Li2YSbTe4 (P2/m)

The starting structure is a calculated one from the Alexandria database (agm004816787).

Structure relaxed by r2SCAN in our DFT code. Also run on that structure: the hybrid HSE06 (our DFT code). Relaxed separately: PBEsol (our DFT code).

Computing times, on virtual CPUs of a shared AMD EPYC server
Method | k-points | One run
r2SCAN (our DFT code) | 4×7×4 | 80 s on 1 CPU
PBEsol (our DFT code) | 4×7×4 | 34 s on 1 CPU
r2SCAN+D3(BJ)-ATM (our DFT code) | 4×7×4 | 55 s on 1 CPU
rMGGAC (VASP) | 4×7×4 | not given
r2SCAN0 (VASP) | 2×4×2 | not given
HSE06 (our DFT code) | 2×4×2 | 68 s on 1 CPU
One run is the wall time to compute the 8-atom cell from scratch, at fixed geometry with those k-points, plus any analysis of its bands, orbitals and charges, which differs between methods.

Spin-orbit coupling is left out of the properties listed below, though the crystal holds Sb and Te.

The crystal is monoclinic (P2/m). Its primitive cell in fractional coordinates:
a, b, c = 7.486, 4.34, 7.563 Å; α, β, γ = 90°, 109.63°, 90°
Li 0 0 0
Li 0 0.5 0.5
Y 0.5 0.5 0
Sb 0.5 0 0.5
Te 0.2479 0 0.7469
Te 0.7521 0 0.2531
Te 0.2465 0.5 0.2499
Te 0.7535 0.5 0.7501

Li has 6 Te at 3.05 to 3.08 Å; Y has 6 Te at 3.08 to 3.10 Å; Sb has 6 Te at 3.07 to 3.08 Å.

At 0 K, r2SCAN finds a vibration that is very soft or unstable, though PBEsol finds no imaginary vibration at the zone centre.

Property | r2SCAN | HSE06 | PBEsol
Band gap (eV) | 1.12 | 1.29 | 0.83
Formation energy (eV/atom) | −1.018 | n/a | −0.872
Volume per atom (Å³) | 28.92 | n/a | 27.49
Bulk modulus (GPa) | n/a | n/a | 36
Harmonic-mean hole mass (m_e) | 0.24 | n/a | 0.21
Mean electronic permittivity | 11.04 | n/a | n/a

In r2SCAN the gap is indirect; the valence edge is mainly Te p. r2SCAN0 typically makes a semiconductor's gap 0.7 eV too wide. The hybrid r2SCAN0 in the program VASP disagrees on the band gap, giving 2.05 eV.